Relaxed structures: CaScAuTe3

In CaScAuTe3, one Sc atom in 4 was replaced by Mn or Pb. All runs used one cell of 24 atoms, in which the atoms and the lattice relaxed.

CaScAuTe3 (P21/m), relaxed in r2SCAN:
{"group": "P2_1/m", "cell": {"a": 8.187, "b": 4.19, "c": 10.032, "beta": 103.45}, "sites": [["Au", "2e", 0.0923, 0.25, 0.5872], ["Ca", "2e", 0.2096, 0.25, 0.2801], ["Sc", "2e", 0.3213, 0.75, 0.8268], ["Te", "2e", 0.0799, 0.25, 0.8573], ["Te", "2e", 0.2963, 0.75, 0.5309], ["Te", "2e", 0.4189, 0.75, 0.1376]]}

CaScAuTe3 (P21/m), relaxed in HSE06:
{"group": "P2_1/m", "cell": {"a": 8.142, "b": 4.184, "c": 10.038, "beta": 103.42}, "sites": [["Au", "2e", 0.0871, 0.25, 0.5911], ["Ca", "2e", 0.21, 0.25, 0.2823], ["Sc", "2e", 0.3206, 0.75, 0.8283], ["Te", "2e", 0.0802, 0.25, 0.8611], ["Te", "2e", 0.2935, 0.75, 0.5326], ["Te", "2e", 0.4193, 0.75, 0.1375]]}

CaScAuTe3 (P21/m), relaxed in HSEsol:
{"group": "P2_1/m", "cell": {"a": 8.026, "b": 4.144, "c": 9.923, "beta": 103.43}, "sites": [["Au", "2e", 0.0853, 0.25, 0.5919], ["Ca", "2e", 0.211, 0.25, 0.2821], ["Sc", "2e", 0.3194, 0.75, 0.8272], ["Te", "2e", 0.079, 0.25, 0.863], ["Te", "2e", 0.2944, 0.75, 0.532], ["Te", "2e", 0.4193, 0.75, 0.1374]]}

Mn substituting for Sc in CaScAuTe3 (P21/m), 1 in 4, spin-polarized, relaxed in PBEsol:
24
Lattice="0 -8.1915 0 7.9088 -4.0958 0.1068 -2.2435 4.0958 9.6383" pbc="T T T"
Te 2.987 -7.117 1.347
Te 2.987 -3.122 1.347
Te 6.9 -11.338 1.424
Te 6.9 -7.093 1.424
Mn 4.904 -5.12 1.617
Sc 4.964 -9.215 1.749
Ca 0.95 -5.12 2.73
Ca 0.975 -1.024 2.729
Au 6.369 -7.317 4.094
Au 6.369 -2.923 4.094
Te 4.615 -5.12 4.503
Te 4.412 -1.024 4.589
Te 1.265 -7.19 5.161
Te 1.265 -3.049 5.161
Au -0.669 -1.024 5.689
Au -0.481 -5.12 5.824
Ca 4.643 -7.149 6.984
Ca 4.643 -3.091 6.984
Sc 0.669 -3.067 7.99
Sc 0.669 1.019 7.99
Te -1.349 -1.024 8.344
Te 2.675 -5.12 8.402
Te 2.672 -1.024 8.388
Te -1.354 3.072 8.377

Mn substituting for Sc in CaScAuTe3 (P21/m), 1 in 4, spin-polarized, relaxed in r2SCAN:
24
Lattice="0 -8.3164 0 8.2164 -4.1582 0.1296 -2.3049 4.1582 9.7719" pbc="T T T"
Te 3.091 -7.262 1.406
Te 3.091 -3.134 1.406
Te 7.141 -11.458 1.54
Te 7.141 -7.253 1.54
Mn 5.081 -5.198 1.595
Sc 5.138 -9.356 1.746
Ca 0.982 -5.198 2.721
Ca 0.959 -1.04 2.684
Au 6.578 -7.448 4.255
Au 6.578 -2.948 4.255
Te 4.878 -5.198 4.627
Te 4.661 -1.04 4.662
Te 1.245 -7.323 5.238
Te 1.245 -3.073 5.238
Au -0.668 -1.04 5.665
Au -0.383 -5.198 5.859
Ca 4.872 -7.257 7.155
Ca 4.872 -3.138 7.155
Sc 0.744 -3.115 8.16
Sc 0.744 1.036 8.16
Te -1.307 -1.04 8.384
Te -1.33 3.119 8.412
Te 2.794 -5.198 8.498
Te 2.791 -1.04 8.457

Mn substituting for Sc in CaScAuTe3 (P21/m), 1 in 4, spin-polarized, relaxed in HSE06:
24
Lattice="0 -8.3055 0 8.1434 -4.1527 0.1078 -2.3112 4.1527 9.8057" pbc="T T T"
Te 3.064 -7.26 1.388
Te 3.064 -3.122 1.388
Te 7.102 -11.442 1.493
Te 7.102 -7.246 1.493
Mn 5.052 -5.191 1.592
Sc 5.104 -9.344 1.735
Ca 0.952 -1.038 2.747
Ca 1.004 -5.191 2.759
Au 6.542 -7.395 4.185
Au 6.542 -2.987 4.185
Te 4.804 -5.191 4.631
Te 4.648 -1.038 4.647
Te 1.199 -7.294 5.27
Te 1.199 -3.088 5.27
Au -0.692 -1.038 5.755
Au -0.493 -5.191 5.898
Ca 4.796 -7.25 7.131
Ca 4.796 -3.132 7.131
Sc 0.701 -3.112 8.181
Sc 0.701 1.036 8.181
Te -1.334 -1.038 8.442
Te 2.743 -5.191 8.526
Te 2.739 -1.038 8.466
Te -1.352 3.115 8.468

Mn substituting for Sc in CaScAuTe3 (P21/m), 1 in 4, spin-polarized, relaxed in HSEsol:
24
Lattice="0 -8.2043 0 8.0283 -4.1021 0.1002 -2.2864 4.1021 9.7018" pbc="T T T"
Te 3.021 -7.166 1.369
Te 3.021 -3.089 1.369
Te 7.015 -11.31 1.459
Te 7.015 -7.149 1.459
Mn 4.987 -5.128 1.578
Sc 5.041 -9.23 1.712
Ca 0.993 -5.128 2.733
Ca 0.957 -1.026 2.727
Au 6.457 -7.296 4.129
Au 6.457 -2.959 4.129
Te 4.716 -5.128 4.564
Te 4.568 -1.026 4.588
Te 1.189 -7.197 5.212
Te 1.189 -3.058 5.212
Au -0.683 -1.026 5.713
Au -0.524 -5.128 5.843
Ca 4.716 -7.163 7.044
Ca 4.716 -3.092 7.044
Sc 0.677 -3.073 8.084
Sc 0.677 1.022 8.084
Te 2.701 -5.128 8.431
Te -1.343 -1.026 8.368
Te 2.696 -1.026 8.372
Te -1.357 3.077 8.398

Pb substituting for Sc in CaScAuTe3 (P21/m), 1 in 4, relaxed in PBEsol:
24
Lattice="0 -8.3178 0 8.124 -4.1589 0.1464 -2.2597 4.1589 9.6877" pbc="T T T"
Te 2.952 -7.417 1.377
Te 2.952 -2.98 1.377
Te 7.241 -11.287 1.487
Te 7.241 -7.428 1.487
Pb 5.062 -5.199 1.567
Sc 5.112 -9.357 1.755
Ca 0.835 -1.04 2.73
Ca 1.096 -5.199 2.772
Au 6.532 -7.383 4.15
Au 6.532 -3.014 4.15
Te 4.673 -1.04 4.64
Te 4.768 -5.199 4.752
Te 1.193 -7.303 5.212
Te 1.193 -3.095 5.212
Au -0.677 -1.04 5.694
Au -0.512 -5.199 5.816
Ca 4.892 -7.257 7.136
Ca 4.892 -3.14 7.136
Sc 0.731 -3.146 8.088
Sc 0.731 1.067 8.088
Te 2.74 -1.04 8.17
Te 2.786 -5.199 8.425
Te -1.26 -1.04 8.393
Te -1.329 3.119 8.397
